C10H6P4O4 (Fmmm)

This crystal was derived from C10H6N4O4 (Fmmm) by replacing N by P.

How was it computed?
We optimised the atoms and lattice with plane-wave r2SCAN+D3(BJ) in our DFT code, keeping the symmetry. We then ran the hybrid HSE06+D3(BJ) (our DFT code) on the result. For comparison we relaxed it with rVV10 (our DFT code).

Computing times, on virtual CPUs of a shared AMD EPYC server
Method | k-points | One run
r2SCAN+D3(BJ) (our DFT code) | 7×7×7 | 2.7 min on 1 CPU
r2SCAN+D3(BJ) (VASP) | 7×7×7 | not given
rVV10 (our DFT code) | 7×7×7 | 98 s on 1 CPU
r2SCAN (VASP) | 7×7×7 | not given
v2-sregTM (VASP) | 7×7×7 | not given
HSE06+D3(BJ) (our DFT code) | 7×7×7 | 52 s on 16 CPUs
HISS (our DFT code) | 7×7×7 | 56 s on 16 CPUs
One run is the wall time to compute the 24-atom cell from scratch, at fixed geometry with those k-points, plus any analysis of its bands, orbitals and charges, which differs between methods.

An atom moved by 1.5 Å as the cell relaxed, so its bonds may not be those that it was built with. The formation energy's elemental references include diamond-cubic C and orthorhombic P.

What does the calculation predict?
Property | Method and value
Band gap (eV) | r2SCAN+D3(BJ) gives 0.37, HSE06+D3(BJ) gives 0.65, rVV10 gives 0.26
Formation energy (eV/atom) | r2SCAN+D3(BJ) gives −0.192, rVV10 gives −0.227
Volume per atom (Å³) | r2SCAN+D3(BJ) gives 13.62, rVV10 gives 13.76
Harmonic-mean electron mass (m_e) | r2SCAN+D3(BJ) gives 0.182, HSE06+D3(BJ) gives 0.208
Harmonic-mean hole mass (m_e) | r2SCAN+D3(BJ) gives 0.21, HSE06+D3(BJ) gives 0.25

In r2SCAN+D3(BJ) the gap is direct; the valence edge is mainly C p, P p and O p.

What is known of its stability?
At 0 K, rVV10 finds almost no stiffness against one strain.

Where are the atoms?
The crystal is orthorhombic, Fmmm (No. 69), with a = 6.446 Å, b = 11.189 Å, c = 18.129 Å. Its sites are H 8h (0, 0.2189, 0), 16m (0, 0.3017, 0.1652); C 8h (0, 0.1227, 0), 16m (0, 0.0644, 0.0681), 16m (0, 0.1388, 0.1326); P 16m (0, 0.0943, 0.2239); O 16m (0, 0.2573, 0.1187).